Relaxed structures: C6Cl2N2S4

Hydrostatic pressure was applied to C6Cl2N2S4. The atoms and the lattice relaxed at each pressure.

C6Cl2N2S4 (P21/c), at 2 GPa, relaxed in r2SCAN+D4:
{"group": "P2_1/c", "cell": {"a": 3.628, "b": 7.656, "c": 15.319, "beta": 97.92}, "sites": [["C", "4e", 0.0593, 0.5368, 0.0922], ["C", "4e", 0.1073, 0.6252, 0.9424], ["C", "4e", 0.1624, 0.6606, 0.0306], ["Cl", "4e", 0.3584, 0.646, 0.5681], ["N", "4e", 0.1071, 0.5624, 0.1776], ["S", "4e", 0.0208, 0.5942, 0.7614], ["S", "4e", 0.2345, 0.7359, 0.3631]]}

C6Cl2N2S4 (P21/c), at 4 GPa, relaxed in r2SCAN+D4:
{"group": "P2_1/c", "cell": {"a": 3.515, "b": 7.521, "c": 15.198, "beta": 98.79}, "sites": [["C", "4e", 0.0589, 0.538, 0.0929], ["C", "4e", 0.1085, 0.6276, 0.9423], ["C", "4e", 0.1624, 0.6642, 0.0312], ["Cl", "4e", 0.3583, 0.6385, 0.5697], ["N", "4e", 0.1071, 0.5646, 0.1791], ["S", "4e", 0.0205, 0.5955, 0.7597], ["S", "4e", 0.2386, 0.7315, 0.3627]]}

C6Cl2N2S4 (P21/c), at 6 GPa, relaxed in r2SCAN+D4:
{"group": "P2_1/c", "cell": {"a": 3.435, "b": 7.425, "c": 15.105, "beta": 99.42}, "sites": [["C", "4e", 0.0577, 0.5394, 0.0933], ["C", "4e", 0.1098, 0.6289, 0.942], ["C", "4e", 0.1619, 0.6669, 0.0314], ["Cl", "4e", 0.3573, 0.633, 0.5706], ["N", "4e", 0.1057, 0.5672, 0.18], ["S", "4e", 0.0218, 0.595, 0.7584], ["S", "4e", 0.2424, 0.7294, 0.3622]]}
